Relaxed structures: Hf3TiO8

In Hf3TiO8 at 12 GPa, every Ti atom was replaced by Ge, Zr or Sn. Each began in the structure of Hf3TiO8, and the atoms and the lattice relaxed at 12 GPa within its symmetry.

Hf3TiO8 (P-4m2), at 12 GPa, relaxed in PBE (VASP):
{"group": "P-4m2", "cell": {"a": 3.496, "c": 10.131}, "sites": [["Hf", "1a", 0, 0, 0], ["Hf", "2f", 0.5, 0.5, 0.2539], ["O", "2g", 0, 0.5, 0.1028], ["O", "2g", 0, 0.5, 0.3547], ["O", "2g", 0, 0.5, 0.592], ["O", "2g", 0, 0.5, 0.8489], ["Ti", "1d", 0, 0, 0.5]]}

Hf3GeO8 (P-4m2), at 12 GPa, relaxed in PBE (VASP):
{"group": "P-4m2", "cell": {"a": 3.479, "c": 10.315}, "sites": [["Ge", "1d", 0, 0, 0.5], ["Hf", "1a", 0, 0, 0], ["Hf", "2f", 0.5, 0.5, 0.2514], ["O", "2g", 0, 0.5, 0.099], ["O", "2g", 0, 0.5, 0.3476], ["O", "2g", 0, 0.5, 0.5869], ["O", "2g", 0, 0.5, 0.8471]]}

Hf3ZrO8 (P-4m2), at 12 GPa, relaxed in PBE (VASP):
{"group": "P-4m2", "cell": {"a": 3.543, "c": 10.182}, "sites": [["Hf", "1a", 0, 0, 0], ["Hf", "2f", 0.5, 0.5, 0.2492], ["O", "2g", 0, 0.5, 0.1037], ["O", "2g", 0, 0.5, 0.3528], ["O", "2g", 0, 0.5, 0.6055], ["O", "2g", 0, 0.5, 0.8544], ["Zr", "1d", 0, 0, 0.5]]}

Hf3SnO8 (P-4m2), at 12 GPa, relaxed in PBE (VASP):
{"group": "P-4m2", "cell": {"a": 3.538, "c": 10.304}, "sites": [["Hf", "1a", 0, 0, 0], ["Hf", "2f", 0.5, 0.5, 0.2476], ["O", "2g", 0, 0.5, 0.0996], ["O", "2g", 0, 0.5, 0.3463], ["O", "2g", 0, 0.5, 0.6011], ["O", "2g", 0, 0.5, 0.8516], ["Sn", "1d", 0, 0, 0.5]]}
